Relaxed structures: Rb4KNaSb2

In Rb4KNaSb2, every Sb atom was replaced by As or Bi. Each began in the structure of Rb4KNaSb2, and the atoms and the lattice relaxed within its symmetry.

Rb4KNaSb2 (P-6m2), relaxed in PBEsol (GPAW):
{"group": "P-6m2", "cell": {"a": 5.904, "c": 11.318}, "sites": [["K", "1e", "2/3", "1/3", 0], ["Na", "1f", "2/3", "1/3", 0.5], ["Rb", "2g", 0, 0, 0.3357], ["Rb", "2h", "1/3", "2/3", 0.1661], ["Sb", "1a", 0, 0, 0], ["Sb", "1d", "1/3", "2/3", 0.5]]}

Rb4KNaSb2 (P-6m2), relaxed in optB86b-vdW (VASP):
{"group": "P-6m2", "cell": {"a": 5.93, "c": 11.341}, "sites": [["K", "1e", "2/3", "1/3", 0], ["Na", "1f", "2/3", "1/3", 0.5], ["Rb", "2g", 0, 0, 0.3352], ["Rb", "2h", "1/3", "2/3", 0.1662], ["Sb", "1a", 0, 0, 0], ["Sb", "1d", "1/3", "2/3", 0.5]]}

Rb4KNaAs2 (P-6m2), relaxed in PBEsol (GPAW):
{"group": "P-6m2", "cell": {"a": 5.638, "c": 10.881}, "sites": [["As", "1a", 0, 0, 0], ["As", "1d", "1/3", "2/3", 0.5], ["K", "1e", "2/3", "1/3", 0], ["Na", "1f", "2/3", "1/3", 0.5], ["Rb", "2g", 0, 0, 0.3354], ["Rb", "2h", "1/3", "2/3", 0.1668]]}

Rb4KNaBi2 (P-6m2), relaxed in PBEsol (GPAW):
{"group": "P-6m2", "cell": {"a": 6.016, "c": 11.52}, "sites": [["Bi", "1a", 0, 0, 0], ["Bi", "1d", "1/3", "2/3", 0.5], ["K", "1e", "2/3", "1/3", 0], ["Na", "1f", "2/3", "1/3", 0.5], ["Rb", "2g", 0, 0, 0.3355], ["Rb", "2h", "1/3", "2/3", 0.1665]]}

Rb4KNaBi2 (P-6m2), relaxed in optB86b-vdW (VASP):
{"group": "P-6m2", "cell": {"a": 6.027, "c": 11.513}, "sites": [["Bi", "1a", 0, 0, 0], ["Bi", "1d", "1/3", "2/3", 0.5], ["K", "1e", "2/3", "1/3", 0], ["Na", "1f", "2/3", "1/3", 0.5], ["Rb", "2g", 0, 0, 0.3351], ["Rb", "2h", "1/3", "2/3", 0.1666]]}

Rb4KNaAs2 (P-6m2), held on the lattice of Rb4KNaSb2, relaxed in r2SCAN (VASP):
{"group": "P-6m2", "cell": {"a": 5.975, "c": 11.481}, "sites": [["As", "1a", 0, 0, 0], ["As", "1d", "1/3", "2/3", 0.5], ["K", "1e", "2/3", "1/3", 0], ["Na", "1f", "2/3", "1/3", 0.5], ["Rb", "2g", 0, 0, 0.337], ["Rb", "2h", "1/3", "2/3", 0.1658]]}

Rb4KNaAs2 (P-6m2), held on the lattice of Rb4KNaSb2, relaxed in PBEsol (GPAW):
{"group": "P-6m2", "cell": {"a": 5.903, "c": 11.32}, "sites": [["As", "1a", 0, 0, 0], ["As", "1d", "1/3", "2/3", 0.5], ["K", "1e", "2/3", "1/3", 0], ["Na", "1f", "2/3", "1/3", 0.5], ["Rb", "2g", 0, 0, 0.3361], ["Rb", "2h", "1/3", "2/3", 0.1668]]}
